Au2C3Se3 (P-1)

Au2C3Se3 was derived from Cu2C3S3 (P-1) by replacing Cu by Au, then replacing S by Se.

How was it computed?
We optimised the atoms and lattice with plane-wave PBEsol in GPAW, keeping the symmetry. For comparison we relaxed it with the machine-learned potential PET-OMAD-S.

Computing times, on virtual CPUs of a shared Intel Xeon server
Method | k-points | One run
PBEsol (GPAW) | 6×4×4 | 2.8 min on 8 CPUs
r2SCAN (VASP) | 6×4×4 | not given
B3LYP (VASP) | 4×2×2 | not given
HSE06 (VASP) | 4×2×2 | not given
PET-OMAD-S | n/a | under 1 s on 1 CPU
One run is the wall time to compute the 16-atom cell from scratch, at fixed geometry with those k-points, plus any analysis of its bands, orbitals and charges, which differs between methods.

A machine-learned potential finds that this structure, once disturbed, distorts and gains at least 17 meV per atom. The formation energy's elemental references include diamond-cubic C.

What does the calculation predict?
Method | Formation energy (eV/atom) | Volume per atom (Å³) | Bulk modulus (GPa)
PBEsol | 0.245 | 18.94 | n/a
PET-OMAD-S | 0.240 | 19.08 | 21

It has no band gap in PBEsol.

What is known of its stability?
At 0 K, PET-OMAD-S finds no imaginary vibration in a supercell of 64 atoms. In PBEsol it is unstable against its elements.

Where are the atoms?
The crystal is triclinic (P-1). Its primitive cell in extended XYZ format, in Å:
16
Lattice="4.374 0.5244 -0.6053 1.7413 9.444 -0.1527 0.5532 4.1967 7.4649" pbc="T T T"
C 2.347 6.008 0.24
C 4.322 8.157 6.467
C 3.302 10.371 6.369
C 3.366 3.794 0.338
C 2.655 4.839 0.946
C 4.013 9.326 5.76
Se 5.647 7.863 0.542
Se 1.022 6.302 6.164
Se 2.81 11.951 5.409
Se 3.859 2.214 1.298
Se 1.974 4.722 2.757
Se 4.695 9.443 3.95
Au 0 0 0
Au 2.464 2.361 3.43
Au 2.971 8.294 2.645
Au 3.698 5.871 4.062